Trigonal Pb2HgS2Se from first principles

The starting structure is that of PbS (Fm-3m), with 1/3 of the S replaced by Se and 1/3 of the Pb replaced by Hg in one ordered arrangement.

How was it computed?
The geometry is from PBEsol (GPAW, 550 eV cutoff) under symmetry constraints. Single-point runs followed with G0W0@PBE (ABINIT) and r2SCAN (VASP). Values from the machine-learned potential PET-MAD-S 1.6 follow a separate relaxation.

Computing times, on virtual CPUs of a shared server
Method | k-points | One run
PBEsol (GPAW) | 7×7×3 | 61 s on 2 CPUs
r2SCAN (VASP) | 7×7×3 | not given
HSEsol (VASP) | 4×4×1 | not given
G0W0@PBE (ABINIT) | 3×3×1 | not given
PET-MAD-S 1.6 | n/a | under 1 s on 1 CPU
One run is the wall time to compute the 6-atom cell from scratch, at fixed geometry with those k-points, plus any analysis of its bands, orbitals and charges, which differs between methods.

A machine-learned potential finds that this structure, once disturbed, distorts and gains at least 54 meV per atom. The G0W0@PBE gap is rough, as its k-mesh is coarse. Spin-orbit coupling is left out of the properties listed below, though the crystal holds Hg and Pb. The formation energy's elemental references include the S8 molecule.

What does the calculation predict?
Band gap (eV): PBEsol gives 0.19, G0W0@PBE gives 0.60, r2SCAN gives 0.41
Formation energy (eV/atom): PBEsol gives −0.391, PET-MAD-S 1.6 gives −0.489
Volume per atom (Å³): PBEsol gives 24.63, PET-MAD-S 1.6 gives 25.70

What is known of its stability?
At 0 K, PET-MAD-S 1.6 finds it unstable against strain.

Where are the atoms?
The crystal is trigonal (P3m1). Its primitive cell in POSCAR format:
Pb2HgS2Se
1.0
4.1417 0 0
-2.0708 3.5868 0
0 0 9.9479
S Se Hg Pb
2 1 1 2
Direct
0 0 0.4955
0.6667 0.3333 0.153
0.3333 0.6667 0.8525
0 0 0.0083
0.6667 0.3333 0.6665
0.3333 0.6667 0.3241

Hg has 3 S at 2.79 and 3 Se at 2.85 Å.